Relaxed structures: LaYCuO4

One point defect at a time was put into LaYCuO4: La vacancy; Y interstitial. The perfect cell has 35 atoms. Its lattice was held, and the atoms relaxed.

LaYCuO4 (I4mm), relaxed in PBEsol (Quantum ESPRESSO):
{"group": "I4mm", "cell": {"a": 3.891, "c": 12.058}, "sites": [["Cu", "2a", 0, 0, 0.0081], ["La", "2a", 0, 0, 0.3496], ["O", "4b", 0, 0.5, 0.0051], ["O", "4b", 0, 0.5, 0.2415], ["Y", "2a", 0, 0, 0.6489]]}

A neutral La vacancy in LaYCuO4 (I4mm), 35-atom cell, relaxed in PBEsol (Quantum ESPRESSO):
{"group": "I4", "cell": {"a": 8.7, "c": 12.058}, "sites": [["Cu", "2a", 0, 0, 0.0049], ["Cu", "8c", 0.0979, 0.7049, 0.5057], ["La", "8c", 0.1084, 0.6984, 0.8502], ["O", "4b", 0, 0.5, 0.0032], ["O", "4b", 0, 0.5, 0.2437], ["O", "8c", 0.0954, 0.2035, 0], ["O", "8c", 0.0957, 0.2008, 0.7451], ["O", "8c", 0.1047, 0.2043, 0.2326], ["O", "8c", 0.1058, 0.2095, 0.5172], ["Y", "2a", 0, 0, 0.6483], ["Y", "8c", 0.0989, 0.6996, 0.1501]]}

A neutral Y interstitial in LaYCuO4 (I4mm), 35-atom cell, relaxed in PBEsol (Quantum ESPRESSO):
{"group": "I4", "cell": {"a": 8.7, "c": 12.058}, "sites": [["Cu", "2a", 0, 0, 0.7449], ["Cu", "8c", 0.1057, 0.6989, 0.0998], ["La", "2a", 0, 0, 0.9661], ["La", "8c", 0.1106, 0.677, 0.441], ["O", "4b", 0, 0.5, 0.0854], ["O", "4b", 0, 0.5, 0.3217], ["O", "8c", 0.0915, 0.1992, 0.1058], ["O", "8c", 0.0929, 0.1951, 0.8308], ["O", "8c", 0.0975, 0.1969, 0.3484], ["O", "8c", 0.1102, 0.1932, 0.5994], ["Y", "2a", 0, 0, 0.2442], ["Y", "2a", 0, 0, 0.5201], ["Y", "8c", 0.1127, 0.6941, 0.7346]]}
